Computed properties of PdPt3Sn8 (Pm-3m)

This crystal was built from PtSn2 (Fm-3m) by replacing 25% of the Pt by Pd in an ordered pattern.

Method
We optimised the atoms and lattice with plane-wave r2SCAN in VASP, keeping the symmetry. For comparison we relaxed it with PBEsol (VASP) and the machine-learned potential PET-MAD-S 1.6.

Computing times, on virtual CPUs of a shared Intel Xeon server
Method | k-points | One run
r2SCAN (VASP) | 5×5×5 | 4.4 min on 1 CPU
PBEsol (VASP) | 5×5×5 | 2.2 min on 1 CPU
LAK (VASP) | 5×5×5 | 3.7 min on 2 CPUs
r2SCAN-L (VASP) | 5×5×5 | 2.2 min on 2 CPUs
PET-MAD-S 1.6 | n/a | under 1 s on 1 CPU
One run is the wall time to compute the 12-atom cell from scratch, at fixed geometry with those k-points, plus any analysis of its bands, orbitals and charges, which differs between methods.

r2SCAN: This metal's shear constants change too much with the k-mesh or smearing to give. The density of states is a broadened average over interpolated bands, and can be 20% or more from the value at the Fermi level itself.

Structure
{"space_group": "Pm-3m (No. 221)", "abc_angstrom": [6.495, 6.495, 6.495], "angles": [90, 90, 90], "sites": [["Sn", "8g", 0.2499, 0.2499, 0.2499], ["Pd", "1a", 0, 0, 0], ["Pt", "3c", 0, 0.5, 0.5]]}

Stability
At 0 K, PBEsol finds no imaginary vibration at the zone centre. Its r2SCAN energy of mixing from PtSn2 and PdSn2 in the Fm-3m structure is +3 meV/atom.

Properties
Formation energy (eV/atom): r2SCAN gives −0.407, PBEsol gives −0.464, PET-MAD-S 1.6 gives −0.413
Volume per atom (Å³): r2SCAN gives 22.84, PBEsol gives 22.47, PET-MAD-S 1.6 gives 22.80
Bulk modulus (GPa): r2SCAN gives 103, PBEsol gives 105, PET-MAD-S 1.6 gives 79
Density of states within 0.4 eV of E_F (states/eV per atom): r2SCAN gives 0.40, PBEsol gives 0.42
Shear modulus (GPa): PBEsol gives 30, PET-MAD-S 1.6 gives 21

It has no band gap in r2SCAN, and the states at the Fermi level are mainly Pt d, Sn p and Sn s. With 7×7×7 k-points in place of 5×5×5, r2SCAN gives a density of states within 0.4 eV of E_F of 0.36 states/eV per atom.